Relaxed structures: Mg3Cu2O4Cl2

Hydrostatic pressure was applied to Mg3Cu2O4Cl2. The atoms and the lattice relaxed at each pressure.

Mg3Cu2O4Cl2 (I4/mmm), unstable to distortion according to a learned potential, relaxed in r2SCAN (VASP):
{"group": "I4/mmm", "cell": {"a": 3.717, "c": 21.234}, "sites": [["Cl", "4e", 0, 0, 0.3092], ["Cu", "4e", 0, 0, 0.4364], ["Mg", "2a", 0, 0, 0], ["Mg", "4e", 0, 0, 0.1304], ["O", "8g", 0, 0.5, 0.0683]]}

Mg3Cu2O4Cl2 (I4/mmm), unstable to distortion according to a learned potential, relaxed in PBEsol (VASP) (doubtful: it relaxed to a cell whose proportions differ from the given one's by over 8%):
{"group": "I4/mmm", "cell": {"a": 3.736, "c": 19.532}, "sites": [["Cl", "4e", 0, 0, 0.2965], ["Cu", "4e", 0, 0, 0.4325], ["Mg", "2a", 0, 0, 0], ["Mg", "4e", 0, 0, 0.1434], ["O", "8g", 0, 0.5, 0.0744]]}

Mg3Cu2O4Cl2 (I4/mmm), unstable to distortion according to a learned potential, relaxed in LDA (SIESTA) (doubtful: it relaxed to a cell whose proportions differ from the given one's by over 8%):
{"group": "I4/mmm", "cell": {"a": 3.716, "c": 18.948}, "sites": [["Cl", "4e", 0, 0, 0.2941], ["Cu", "4e", 0, 0, 0.4326], ["Mg", "2a", 0, 0, 0], ["Mg", "4e", 0, 0, 0.1466], ["O", "8g", 0, 0.5, 0.0757]]}

Mg3Cu2O4Cl2 (I4/mmm), at 3 GPa, relaxed in r2SCAN (VASP):
{"group": "I4/mmm", "cell": {"a": 3.728, "c": 19.1}, "sites": [["Cl", "4e", 0, 0, 0.2948], ["Cu", "4e", 0, 0, 0.4318], ["Mg", "2a", 0, 0, 0], ["Mg", "4e", 0, 0, 0.1451], ["O", "8g", 0, 0.5, 0.075]]}

Mg3Cu2O4Cl2 (I4/mmm), at 3 GPa, relaxed in PBEsol (VASP):
{"group": "I4/mmm", "cell": {"a": 3.729, "c": 18.804}, "sites": [["Cl", "4e", 0, 0, 0.2926], ["Cu", "4e", 0, 0, 0.4314], ["Mg", "2a", 0, 0, 0], ["Mg", "4e", 0, 0, 0.148], ["O", "8g", 0, 0.5, 0.0765]]}

Mg3Cu2O4Cl2 (I4/mmm), at 3 GPa, relaxed in LDA (SIESTA):
{"group": "I4/mmm", "cell": {"a": 3.701, "c": 18.601}, "sites": [["Cl", "4e", 0, 0, 0.2929], ["Cu", "4e", 0, 0, 0.4324], ["Mg", "2a", 0, 0, 0], ["Mg", "4e", 0, 0, 0.1483], ["O", "8g", 0, 0.5, 0.0765]]}

Mg3Cu2O4Cl2 (I4/mmm), at 6 GPa, relaxed in r2SCAN (VASP):
{"group": "I4/mmm", "cell": {"a": 3.718, "c": 18.627}, "sites": [["Cl", "4e", 0, 0, 0.2926], ["Cu", "4e", 0, 0, 0.4311], ["Mg", "2a", 0, 0, 0], ["Mg", "4e", 0, 0, 0.1479], ["O", "8g", 0, 0.5, 0.0762]]}

Mg3Cu2O4Cl2 (I4/mmm), at 6 GPa, relaxed in PBEsol (VASP):
{"group": "I4/mmm", "cell": {"a": 3.712, "c": 18.499}, "sites": [["Cl", "4e", 0, 0, 0.2917], ["Cu", "4e", 0, 0, 0.4313], ["Mg", "2a", 0, 0, 0], ["Mg", "4e", 0, 0, 0.1493], ["O", "8g", 0, 0.5, 0.0771]]}

Mg3Cu2O4Cl2 (I4/mmm), at 6 GPa, relaxed in LDA (SIESTA):
{"group": "I4/mmm", "cell": {"a": 3.684, "c": 18.354}, "sites": [["Cl", "4e", 0, 0, 0.2923], ["Cu", "4e", 0, 0, 0.4323], ["Mg", "2a", 0, 0, 0], ["Mg", "4e", 0, 0, 0.1492], ["O", "8g", 0, 0.5, 0.077]]}

Mg3Cu2O4Cl2 (I4/mmm), at 12 GPa, relaxed in r2SCAN (VASP):
{"group": "I4/mmm", "cell": {"a": 3.686, "c": 18.157}, "sites": [["Cl", "4e", 0, 0, 0.2914], ["Cu", "4e", 0, 0, 0.4312], ["Mg", "2a", 0, 0, 0], ["Mg", "4e", 0, 0, 0.1496], ["O", "8g", 0, 0.5, 0.0771]]}

Mg3Cu2O4Cl2 (I4/mmm), at 12 GPa, relaxed in PBEsol (VASP):
{"group": "I4/mmm", "cell": {"a": 3.678, "c": 18.076}, "sites": [["Cl", "4e", 0, 0, 0.291], ["Cu", "4e", 0, 0, 0.4314], ["Mg", "2a", 0, 0, 0], ["Mg", "4e", 0, 0, 0.1506], ["O", "8g", 0, 0.5, 0.0778]]}

Mg3Cu2O4Cl2 (I4/mmm), at 12 GPa, relaxed in LDA (SIESTA):
{"group": "I4/mmm", "cell": {"a": 3.652, "c": 17.984}, "sites": [["Cl", "4e", 0, 0, 0.2917], ["Cu", "4e", 0, 0, 0.4324], ["Mg", "2a", 0, 0, 0], ["Mg", "4e", 0, 0, 0.1503], ["O", "8g", 0, 0.5, 0.0775]]}
